Hexagonal TbCo6Ge6 from first principles

The starting structure is Materials Project mp-1104200.

VASP relaxed the atoms and the lattice in PBE, with PBE PAW potentials (Co, Ge_d, Tb_3), a 520 eV cutoff, Gaussian smearing of 0.1 eV and 6×6×4 k-points along the computed cell's own vectors. The spins are collinear and spin–orbit coupling is left out, so no moment has an orbital part. An atom's moment is the part within a sphere round it, so the atoms' moments needn't add up to the cell's.

Computing times, on virtual CPUs of a shared Intel Xeon server
Method | k-points | Work | Runs | Total CPU time
PBE (VASP) | 6×6×4 | 1 cell of 13 atoms, relaxed | 5 | 6 h
A total includes any relaxation, mostly from another method's geometry, and further runs for band edges, spin states, other properties or references, whose cells and meshes can differ.

The 4f electrons of Tb are frozen in the core, as in Tb³⁺, so no computed moment includes theirs. By Hund's rules the free ion has 9 μB, from spin and orbit together, and a crystal's field can lower that. The PBE formation energy is against the pure elements, each relaxed by the same method, and has no fitted corrections. In a test on known compounds, such values lay typically 0.05 eV per atom from measured enthalpies, and over 0.18 in one case of ten. It doesn't show whether the crystal is stable against other compounds.

Property | Method and value
Net spin moment of the 13-atom cell, without the 4f electrons of Tb | PBE gives 0.00 μB
Formation energy | PBE gives −0.336 eV/atom
Volume | PBE gives 13.64 Å³ per atom

In PBE the state given has no atom with a moment of 0.1 μB or more, and no gap or one of under 0.1 eV. Its spins started with sizes of 2.5 μB on Co. The crystal was first relaxed from a start with parallel spins, and two other patterns of signs were then tried at that geometry. Both ended with much the same moments as the first. An order that wasn't tried may lie lower. The relaxation kept the symmetry of the atoms and their starting spins. Any distortions of under 0.02 Å were then averaged out.

The crystal is hexagonal (P6/mmm). Its 13-atom cell in POSCAR format:
TbCo6Ge6
1.0
5.1057 0 0
-2.5528 4.4216 0
0 0 7.8519
Co Ge Tb
6 6 1
Direct
0.5 0.5 0.7484
0.5 0 0.7484
0 0.5 0.7484
0.5 0.5 0.2516
0.5 0 0.2516
0 0.5 0.2516
0.6667 0.3333 0
0.3333 0.6667 0
0.6667 0.3333 0.5
0.3333 0.6667 0.5
0 0 0.6549
0 0 0.3451
0 0 0

Spin moments in μB, without the 4f electrons of Tb, in the same order of atoms:
PBE: 0.00 0.00 0.00 0.00 0.00 0.00 0.00 0.00 0.00 0.00 0.00 0.00 0.00